Relaxed structures: BaPtN

Shear strain was applied to BaPtN between [100] and [001]. The strain is the decrease of the right angle between them, in hundredths of a radian. Indices refer to the conventional cell of the ordered crystal (P42/mmc). Only the atoms relaxed in the strained cells.

BaPtN (P42/mmc), relaxed in PBEsol (VASP):
{"group": "P4_2/mmc", "cell": {"a": 3.828, "c": 8.317}, "sites": [["Ba", "2e", 0, 0, 0.25], ["N", "2c", 0, 0.5, 0], ["Pt", "2b", 0.5, 0.5, 0]]}

BaPtN (P42/mmc), relaxed in BEEF-vdW (VASP):
{"group": "P4_2/mmc", "cell": {"a": 3.913, "c": 8.455}, "sites": [["Ba", "2e", 0, 0, 0.25], ["N", "2c", 0, 0.5, 0], ["Pt", "2b", 0.5, 0.5, 0]]}

BaPtN (P42/mmc), +2.25% shear strain between [100] and [001], relaxed in r2SCAN (VASP):
{"group": "P2/m", "cell": {"a": 3.862, "b": 3.862, "c": 8.434, "beta": 91.29}, "sites": [["Ba", "2m", 0.0047, 0, 0.75], ["N", "1b", 0, 0.5, 0], ["N", "1g", 0.5, 0, 0.5], ["Pt", "1e", 0.5, 0.5, 0], ["Pt", "1h", 0.5, 0.5, 0.5]]}

BaPtN (P42/mmc), +2.25% shear strain between [100] and [001], relaxed in PBEsol (VASP):
{"group": "P2/m", "cell": {"a": 3.828, "b": 3.828, "c": 8.317, "beta": 91.29}, "sites": [["Ba", "2m", 0.0049, 0, 0.75], ["N", "1b", 0, 0.5, 0], ["N", "1g", 0.5, 0, 0.5], ["Pt", "1e", 0.5, 0.5, 0], ["Pt", "1h", 0.5, 0.5, 0.5]]}

BaPtN (P42/mmc), +2.25% shear strain between [100] and [001], relaxed in BEEF-vdW (VASP):
{"group": "P2/m", "cell": {"a": 3.913, "b": 3.913, "c": 8.455, "beta": 91.29}, "sites": [["Ba", "2m", 0.0046, 0, 0.75], ["N", "1b", 0, 0.5, 0], ["N", "1g", 0.5, 0, 0.5], ["Pt", "1e", 0.5, 0.5, 0], ["Pt", "1h", 0.5, 0.5, 0.5]]}

BaPtN (P42/mmc), +4.5% shear strain between [100] and [001], relaxed in r2SCAN (VASP):
{"group": "P2/m", "cell": {"a": 3.863, "b": 3.862, "c": 8.436, "beta": 92.58}, "sites": [["Ba", "2m", 0.0096, 0, 0.75], ["N", "1b", 0, 0.5, 0], ["N", "1g", 0.5, 0, 0.5], ["Pt", "1e", 0.5, 0.5, 0], ["Pt", "1h", 0.5, 0.5, 0.5]]}

BaPtN (P42/mmc), +4.5% shear strain between [100] and [001], relaxed in PBEsol (VASP):
{"group": "P2/m", "cell": {"a": 3.829, "b": 3.828, "c": 8.319, "beta": 92.58}, "sites": [["Ba", "2m", 0.0099, 0, 0.75], ["N", "1b", 0, 0.5, 0], ["N", "1g", 0.5, 0, 0.5], ["Pt", "1e", 0.5, 0.5, 0], ["Pt", "1h", 0.5, 0.5, 0.5]]}

BaPtN (P42/mmc), +4.5% shear strain between [100] and [001], relaxed in BEEF-vdW (VASP):
{"group": "P2/m", "cell": {"a": 3.914, "b": 3.913, "c": 8.457, "beta": 92.58}, "sites": [["Ba", "2m", 0.0091, 0, 0.75], ["N", "1b", 0, 0.5, 0], ["N", "1g", 0.5, 0, 0.5], ["Pt", "1e", 0.5, 0.5, 0], ["Pt", "1h", 0.5, 0.5, 0.5]]}

BaPtN (P42/mmc), +6.75% shear strain between [100] and [001], relaxed in r2SCAN (VASP):
{"group": "P2/m", "cell": {"a": 3.864, "b": 3.862, "c": 8.438, "beta": 93.87}, "sites": [["Ba", "2m", 0.0145, 0, 0.75], ["N", "1b", 0, 0.5, 0], ["N", "1g", 0.5, 0, 0.5], ["Pt", "1e", 0.5, 0.5, 0], ["Pt", "1h", 0.5, 0.5, 0.5]]}

BaPtN (P42/mmc), +6.75% shear strain between [100] and [001], relaxed in PBEsol (VASP):
{"group": "P2/m", "cell": {"a": 3.83, "b": 3.828, "c": 8.321, "beta": 93.87}, "sites": [["Ba", "2m", 0.015, 0, 0.75], ["N", "1b", 0, 0.5, 0], ["N", "1g", 0.5, 0, 0.5], ["Pt", "1e", 0.5, 0.5, 0], ["Pt", "1h", 0.5, 0.5, 0.5]]}

BaPtN (P42/mmc), +6.75% shear strain between [100] and [001], relaxed in BEEF-vdW (VASP):
{"group": "P2/m", "cell": {"a": 3.915, "b": 3.913, "c": 8.46, "beta": 93.87}, "sites": [["Ba", "2m", 0.0135, 0, 0.75], ["N", "1b", 0, 0.5, 0], ["N", "1g", 0.5, 0, 0.5], ["Pt", "1e", 0.5, 0.5, 0], ["Pt", "1h", 0.5, 0.5, 0.5]]}
